Relaxed structures: In2Ga3NSb4

In In2Ga3NSb4, every Ga atom was replaced by B or Al. Each began in the structure of In2Ga3NSb4, and the atoms and the lattice relaxed within its symmetry.

In2Ga3NSb4 (R3m), unstable to distortion according to a learned potential, relaxed in PBEsol (VASP):
{"group": "R3m", "cell": {"a": 4.242, "c": 52.844}, "sites": [["Ga", "3a", 0, 0, 0.187], ["Ga", "3a", 0, 0, 0.4081], ["Ga", "3a", 0, 0, 0.8104], ["In", "3a", 0, 0, 0.0039], ["In", "3a", 0, 0, 0.5945], ["N", "3a", 0, 0, 0.8465], ["Sb", "3a", 0, 0, 0.0568], ["Sb", "3a", 0, 0, 0.238], ["Sb", "3a", 0, 0, 0.4576], ["Sb", "3a", 0, 0, 0.6473]]}

In2Ga3NSb4 (R3m), unstable to distortion according to a learned potential, relaxed in SOGGA (VASP):
{"group": "R3m", "cell": {"a": 4.216, "c": 52.742}, "sites": [["Ga", "3a", 0, 0, 0.1867], ["Ga", "3a", 0, 0, 0.4082], ["Ga", "3a", 0, 0, 0.8106], ["In", "3a", 0, 0, 0.0041], ["In", "3a", 0, 0, 0.5945], ["N", "3a", 0, 0, 0.8467], ["Sb", "3a", 0, 0, 0.0568], ["Sb", "3a", 0, 0, 0.2377], ["Sb", "3a", 0, 0, 0.4576], ["Sb", "3a", 0, 0, 0.6471]]}

In2B3NSb4 (R3m), unstable to distortion according to a learned potential, relaxed in PBEsol (VASP):
{"group": "R3m", "cell": {"a": 3.28, "c": 63.822}, "sites": [["B", "3a", 0, 0, 0.1752], ["B", "3a", 0, 0, 0.4247], ["B", "3a", 0, 0, 0.81], ["In", "3a", 0, 0, 0.023], ["In", "3a", 0, 0, 0.5956], ["N", "3a", 0, 0, 0.8334], ["Sb", "3a", 0, 0, 0.074], ["Sb", "3a", 0, 0, 0.2112], ["Sb", "3a", 0, 0, 0.4592], ["Sb", "3a", 0, 0, 0.6437]]}

In2B3NSb4 (R3m), unstable to distortion according to a learned potential, relaxed in SOGGA (VASP):
{"group": "R3m", "cell": {"a": 3.258, "c": 63.38}, "sites": [["B", "3a", 0, 0, 0.1755], ["B", "3a", 0, 0, 0.4246], ["B", "3a", 0, 0, 0.8102], ["In", "3a", 0, 0, 0.0226], ["In", "3a", 0, 0, 0.5954], ["N", "3a", 0, 0, 0.8338], ["Sb", "3a", 0, 0, 0.0736], ["Sb", "3a", 0, 0, 0.2117], ["Sb", "3a", 0, 0, 0.4592], ["Sb", "3a", 0, 0, 0.6435]]}

In2Al3NSb4 (R3m), unstable to distortion according to a learned potential, relaxed in r2SCAN (VASP):
{"group": "R3m", "cell": {"a": 4.269, "c": 52.563}, "sites": [["Al", "3a", 0, 0, 0.1886], ["Al", "3a", 0, 0, 0.592], ["Al", "3a", 0, 0, 0.8128], ["In", "3a", 0, 0, 0.4063], ["In", "3a", 0, 0, 0.9967], ["N", "3a", 0, 0, 0.1533], ["Sb", "3a", 0, 0, 0.3531], ["Sb", "3a", 0, 0, 0.5416], ["Sb", "3a", 0, 0, 0.7622], ["Sb", "3a", 0, 0, 0.9434]]}

In2Al3NSb4 (R3m), unstable to distortion according to a learned potential, relaxed in SOGGA (VASP):
{"group": "R3m", "cell": {"a": 4.212, "c": 52.517}, "sites": [["Al", "3a", 0, 0, 0.1863], ["Al", "3a", 0, 0, 0.4083], ["Al", "3a", 0, 0, 0.812], ["In", "3a", 0, 0, 0.0036], ["In", "3a", 0, 0, 0.5938], ["N", "3a", 0, 0, 0.8474], ["Sb", "3a", 0, 0, 0.0563], ["Sb", "3a", 0, 0, 0.2372], ["Sb", "3a", 0, 0, 0.4585], ["Sb", "3a", 0, 0, 0.6465]]}

In2Al3NSb4 (R3m), held on the lattice of In2Ga3NSb4, relaxed in r2SCAN (VASP):
{"group": "R3m", "cell": {"a": 4.279, "c": 52.814}, "sites": [["Al", "3a", 0, 0, 0.1887], ["Al", "3a", 0, 0, 0.592], ["Al", "3a", 0, 0, 0.8127], ["In", "3a", 0, 0, 0.4062], ["In", "3a", 0, 0, 0.9966], ["N", "3a", 0, 0, 0.1535], ["Sb", "3a", 0, 0, 0.3531], ["Sb", "3a", 0, 0, 0.5416], ["Sb", "3a", 0, 0, 0.7621], ["Sb", "3a", 0, 0, 0.9435]]}

In2Al3NSb4 (R3m), held on the lattice of In2Ga3NSb4, relaxed in PBEsol (VASP):
{"group": "R3m", "cell": {"a": 4.242, "c": 52.844}, "sites": [["Al", "3a", 0, 0, 0.1867], ["Al", "3a", 0, 0, 0.4082], ["Al", "3a", 0, 0, 0.8117], ["In", "3a", 0, 0, 0.0035], ["In", "3a", 0, 0, 0.5939], ["N", "3a", 0, 0, 0.847], ["Sb", "3a", 0, 0, 0.0563], ["Sb", "3a", 0, 0, 0.2375], ["Sb", "3a", 0, 0, 0.4584], ["Sb", "3a", 0, 0, 0.6467]]}

In2Al3NSb4 (R3m), held on the lattice of In2Ga3NSb4, relaxed in SOGGA (VASP):
{"group": "R3m", "cell": {"a": 4.216, "c": 52.74}, "sites": [["Al", "3a", 0, 0, 0.188], ["Al", "3a", 0, 0, 0.5916], ["Al", "3a", 0, 0, 0.8136], ["In", "3a", 0, 0, 0.4061], ["In", "3a", 0, 0, 0.9964], ["N", "3a", 0, 0, 0.1527], ["Sb", "3a", 0, 0, 0.3535], ["Sb", "3a", 0, 0, 0.5415], ["Sb", "3a", 0, 0, 0.7628], ["Sb", "3a", 0, 0, 0.9437]]}
